Relaxed structures: Se

In strained Se, one Se atom in 27 was replaced by Cl or Bi. All runs used one cell of 27 atoms, in which the atoms and the lattice normal to the strained plane relaxed.

Se (P3121), under -2.25% of biaxial strain in the (0001) plane, relaxed in PBEsol:
{"group": "P3_121", "cell": {"a": 3.974, "c": 5.171}, "sites": [["Se", "3a", 0, 0.252, "2/3"]]}

Cl substituting for Se in Se (P3121), under -2.25% of biaxial strain in the (0001) plane, 1 in 27, relaxed in PBEsol:
27
Lattice="5.9805 -3.4528 5.2314 5.9428 3.4529 -5.1894 0.0189 6.873 5.1894" pbc="T T T"
Cl 5.632 2.9 -3.455
Se 7.166 3.486 -1.451
Se 3.475 0.83 -0.018
Se 7.457 0.884 0.029
Se 7.443 7.719 0.011
Se 5.548 4.27 0.069
Se 9.4 4.293 0.063
Se 3.441 -0.891 1.727
Se 1.467 2.527 1.734
Se 3.457 5.973 1.734
Se 7.457 5.988 1.747
Se 7.432 -0.881 1.764
Se 5.475 2.513 1.82
Se 9.443 2.528 1.784
Se 4.992 -0.046 3.448
Se 4.962 6.837 3.448
Se 8.938 -0.028 3.5
Se 2.963 3.405 3.47
Se 6.99 3.412 3.512
Se 10.917 3.417 3.529
Se 8.973 6.892 3.482
Se 5.411 -2.384 4.962
Se 7.461 0.808 5.23
Se 5.453 4.299 5.189
Se 9.434 4.256 5.252
Se 5.432 2.538 6.881
Se 6.917 3.48 8.631

Bi substituting for Se in Se (P3121), under -2.25% of biaxial strain in the (0001) plane, 1 in 27, relaxed in PBEsol:
27
Lattice="5.9957 -3.4616 5.2537 5.9275 3.4617 -5.1786 0.0342 6.8642 5.1786" pbc="T T T"
Bi 5.329 2.399 -3.444
Se 7.068 3.479 -1.615
Se 3.443 0.866 0.021
Se 7.459 0.905 0.041
Se 5.471 4.297 0.04
Se 7.348 7.805 0.142
Se 7.474 -0.87 1.742
Se 1.514 2.596 1.735
Se 9.499 2.627 1.737
Se 3.385 5.837 1.735
Se 3.51 -0.799 1.807
Se 5.478 2.565 1.757
Se 7.455 6.025 1.802
Se 9.07 -0.074 3.402
Se 3.035 3.442 3.398
Se 5.057 0.127 3.483
Se 6.989 3.41 3.487
Se 10.974 3.402 3.524
Se 4.936 6.733 3.483
Se 9 6.9 3.504
Se 5.463 -2.478 5.16
Se 3.6 0.969 5.24
Se 9.382 4.167 5.24
Se 5.477 4.283 5.235
Se 7.482 0.875 5.325
Se 5.501 2.552 6.966
Se 7.004 3.411 8.683
